Relaxed structures: Sb2O3

Films of Sb2O3 with (001) faces were cut to different thicknesses. Each has the bulk's composition, and bare surfaces. The in-plane lattice was held at the bulk's, and all atoms relaxed.

Sb2O3 (Pccn), relaxed in PBEsol (Quantum ESPRESSO):
{"group": "Pccn", "cell": {"a": 4.93, "b": 12.347, "c": 5.408}, "sites": [["O", "4c", 0.25, 0.25, 0.4954], ["O", "8e", 0.144, 0.0569, 0.1519], ["Sb", "8e", 0.039, 0.1272, 0.822]]}

The (001) surface of Sb2O3 (Pccn), 5.4 Å film, relaxed in PBEsol (Quantum ESPRESSO):
20
Lattice="4.9293 0 0 0 12.3473 0 0 0 17.6138" pbc="T T F"
O 2.449 6.236 6.432
O 0.015 12.285 6.432
O 3.697 9.26 6.638
O 1.232 3.087 6.825
Sb 4.841 1.679 7.423
Sb 2.553 4.495 7.423
Sb 2.529 7.892 7.533
Sb 4.865 10.629 7.533
O 3.939 7.117 8.701
O 3.455 11.404 8.701
O 0.99 0.944 8.913
O 1.474 5.23 8.913
Sb 2.4 1.719 10.081
Sb 0.064 4.455 10.081
Sb 0.089 7.852 10.191
Sb 2.376 10.669 10.191
O 3.697 9.26 10.789
O 1.232 3.087 10.976
O 2.48 0.062 11.181
O 4.914 6.111 11.181

The (001) surface of Sb2O3 (Pccn), 8.1 Å film, relaxed in PBEsol (Quantum ESPRESSO):
30
Lattice="4.9293 0 0 0 12.3473 0 0 0 20.3042" pbc="T T F"
O 1.232 3.087 6.185
Sb 1.254 1.076 6.432
Sb 1.211 5.097 6.432
O 2.94 6.205 6.598
O 4.454 12.316 6.598
O 3.697 9.26 7.066
Sb 2.794 7.704 7.991
Sb 4.6 10.817 7.991
O 1.077 1.219 8.393
O 1.388 4.955 8.393
O 4.266 6.789 9.104
O 3.128 11.732 9.104
Sb 2.51 1.694 9.652
Sb 4.884 4.48 9.652
O 3.697 9.26 9.841
O 1.232 3.087 10.464
Sb 0.045 7.868 10.652
Sb 2.42 10.653 10.652
O 1.802 0.615 11.201
O 0.663 5.559 11.201
O 3.541 7.392 11.912
O 3.853 11.129 11.912
Sb 0.33 1.53 12.313
Sb 2.135 4.643 12.313
O 1.232 3.087 13.239
O 0.476 0.031 13.706
O 1.989 6.142 13.706
Sb 3.718 7.25 13.872
Sb 3.676 11.271 13.872
O 3.697 9.26 14.119

The (001) surface of Sb2O3 (Pccn), 10.8 Å film, relaxed in PBEsol (Quantum ESPRESSO):
40
Lattice="4.9293 0 0 0 12.3473 0 0 0 22.9945" pbc="T T F"
Sb 1.116 1.049 6.353
O 1.232 3.087 6.382
Sb 1.349 5.125 6.353
O 3.061 6.23 6.628
O 4.333 12.291 6.628
O 3.697 9.26 7.175
Sb 2.78 7.697 8.057
Sb 4.614 10.824 8.057
O 1.118 0.976 8.314
O 1.347 5.197 8.314
O 4.18 6.797 9.257
O 3.214 11.724 9.257
Sb 2.572 1.63 9.466
Sb 4.821 4.544 9.466
O 3.697 9.26 10.008
O 1.232 3.087 10.209
Sb 4.643 7.765 11.016
Sb 2.751 10.756 11.016
O 1.919 0.741 11.138
O 0.546 5.432 11.138
O 3.01 6.915 11.856
O 4.384 11.606 11.856
Sb 0.287 1.592 11.979
Sb 2.178 4.582 11.979
O 3.697 9.26 12.786
O 1.232 3.087 12.986
Sb 2.357 7.804 13.528
Sb 0.108 10.717 13.528
O 0.749 0.623 13.738
O 1.716 5.55 13.738
O 3.812 7.15 14.68
O 3.582 11.371 14.68
Sb 2.149 1.523 14.937
Sb 0.316 4.65 14.937
O 1.232 3.087 15.82
O 1.868 0.056 16.367
O 0.597 6.117 16.367
Sb 3.813 7.223 16.642
O 3.697 9.26 16.613
Sb 3.581 11.298 16.642
